Relaxed structures: LaYFe2CSi2

In LaYFe2CSi2, every Fe atom was replaced by Mn, Co, Ru or Re. Each began in the structure of LaYFe2CSi2, and the atoms and the lattice relaxed within its symmetry.

LaYMn2CSi2 (Cm), relaxed in PBEsol:
{"group": "Cm", "cell": {"a": 10.803, "b": 3.96, "c": 6.997, "beta": 130.16}, "sites": [["C", "2a", 0.0046, 0, 0.0137], ["La", "2a", 0.4354, 0, 0.6997], ["Mn", "2a", 0.1995, 0, 0.0891], ["Mn", "2a", 0.3029, 0.5, 0.9135], ["Si", "2a", 0.1652, 0, 0.7246], ["Si", "2a", 0.3344, 0.5, 0.2708], ["Y", "2a", 0.058, 0.5, 0.2886]]}

LaYMn2CSi2 (Cm), relaxed in HSE06:
{"group": "Cm", "cell": {"a": 10.939, "b": 3.976, "c": 7.055, "beta": 129.88}, "sites": [["C", "2a", 0.0035, 0, 0.9947], ["La", "2a", 0.4427, 0, 0.1851], ["Mn", "2a", 0.1961, 0, 0.3001], ["Mn", "2a", 0.3065, 0.5, 0.7009], ["Si", "2a", 0.1817, 0, 0.6128], ["Si", "2a", 0.3205, 0.5, 0.3935], ["Y", "2a", 0.0491, 0.5, 0.813]]}

LaYCo2CSi2 (Cm), relaxed in PBEsol:
{"group": "Cm", "cell": {"a": 10.679, "b": 3.929, "c": 6.927, "beta": 130.38}, "sites": [["C", "2a", 0.0055, 0, 0.0159], ["Co", "2a", 0.1963, 0, 0.0824], ["Co", "2a", 0.3058, 0.5, 0.9195], ["La", "2a", 0.4332, 0, 0.695], ["Si", "2a", 0.1621, 0, 0.7144], ["Si", "2a", 0.3357, 0.5, 0.2774], ["Y", "2a", 0.0614, 0.5, 0.2954]]}

LaYCo2CSi2 (Cm), relaxed in HSE06:
{"group": "Cm", "cell": {"a": 10.705, "b": 3.948, "c": 6.953, "beta": 130.06}, "sites": [["C", "2a", 0.0055, 0, 0.0149], ["Co", "2a", 0.1927, 0, 0.08], ["Co", "2a", 0.3102, 0.5, 0.9241], ["La", "2a", 0.4325, 0, 0.6916], ["Si", "2a", 0.1657, 0, 0.7211], ["Si", "2a", 0.3319, 0.5, 0.2713], ["Y", "2a", 0.0616, 0.5, 0.297]]}

LaYRu2CSi2 (Cm), relaxed in PBEsol:
{"group": "Cm", "cell": {"a": 10.995, "b": 4.082, "c": 6.98, "beta": 129.21}, "sites": [["C", "2a", 0.0046, 0, 0.9943], ["La", "2a", 0.4353, 0, 0.1718], ["Ru", "2a", 0.204, 0, 0.3106], ["Ru", "2a", 0.297, 0.5, 0.6911], ["Si", "2a", 0.1575, 0, 0.6073], ["Si", "2a", 0.3411, 0.5, 0.3969], ["Y", "2a", 0.0606, 0.5, 0.828]]}

LaYRu2CSi2 (Cm), relaxed in HSE06:
{"group": "Cm", "cell": {"a": 11.056, "b": 4.097, "c": 7.01, "beta": 129.03}, "sites": [["C", "2a", 0.0042, 0, 0.013], ["La", "2a", 0.4366, 0, 0.6966], ["Ru", "2a", 0.2026, 0, 0.0981], ["Ru", "2a", 0.2991, 0.5, 0.9043], ["Si", "2a", 0.1624, 0, 0.7177], ["Si", "2a", 0.3369, 0.5, 0.2775], ["Y", "2a", 0.0582, 0.5, 0.2927]]}

LaYRe2CSi2 (Cm), relaxed in PBEsol:
{"group": "Cm", "cell": {"a": 11.014, "b": 4.018, "c": 7.066, "beta": 127.98}, "sites": [["C", "2a", 0.0038, 0, 0.0116], ["La", "2a", 0.4263, 0, 0.6959], ["Re", "2a", 0.2066, 0, 0.0892], ["Re", "2a", 0.2956, 0.5, 0.9124], ["Si", "2a", 0.1437, 0, 0.6884], ["Si", "2a", 0.3543, 0.5, 0.3061], ["Y", "2a", 0.0698, 0.5, 0.2963]]}

LaYRe2CSi2 (Cm), relaxed in HSE06:
{"group": "Cm", "cell": {"a": 11.115, "b": 4.065, "c": 7.108, "beta": 128.47}, "sites": [["C", "2a", 0.0038, 0, 0.0111], ["La", "2a", 0.4279, 0, 0.6951], ["Re", "2a", 0.2054, 0, 0.0924], ["Re", "2a", 0.2971, 0.5, 0.91], ["Si", "2a", 0.1487, 0, 0.7006], ["Si", "2a", 0.35, 0.5, 0.2952], ["Y", "2a", 0.0671, 0.5, 0.2956]]}

LaYRe2CSi2 (Cm), held on the lattice of LaYFe2CSi2, relaxed in r2SCAN:
{"group": "Cm", "cell": {"a": 10.758, "b": 3.972, "c": 6.943, "beta": 128.67}, "sites": [["C", "2a", 0.0047, 0, 0.0138], ["La", "2a", 0.423, 0, 0.6939], ["Re", "2a", 0.2098, 0, 0.0907], ["Re", "2a", 0.2924, 0.5, 0.9094], ["Si", "2a", 0.1387, 0, 0.6815], ["Si", "2a", 0.3583, 0.5, 0.3109], ["Y", "2a", 0.0731, 0.5, 0.2997]]}

LaYRe2CSi2 (Cm), held on the lattice of LaYFe2CSi2, relaxed in PBEsol:
{"group": "Cm", "cell": {"a": 10.661, "b": 3.959, "c": 6.883, "beta": 129.69}, "sites": [["C", "2a", 0.005, 0, 0.0146], ["La", "2a", 0.4228, 0, 0.6947], ["Re", "2a", 0.2113, 0, 0.0906], ["Re", "2a", 0.2907, 0.5, 0.9083], ["Si", "2a", 0.1377, 0, 0.6769], ["Si", "2a", 0.3586, 0.5, 0.3151], ["Y", "2a", 0.0738, 0.5, 0.2998]]}

LaYRe2CSi2 (Cm), held on the lattice of LaYFe2CSi2, relaxed in HSE06:
{"group": "Cm", "cell": {"a": 10.685, "b": 3.961, "c": 6.909, "beta": 129.17}, "sites": [["C", "2a", 0.0046, 0, 0.013], ["La", "2a", 0.4227, 0, 0.694], ["Re", "2a", 0.2103, 0, 0.0907], ["Re", "2a", 0.292, 0.5, 0.9099], ["Si", "2a", 0.1382, 0, 0.6814], ["Si", "2a", 0.3589, 0.5, 0.3119], ["Y", "2a", 0.0734, 0.5, 0.2991]]}
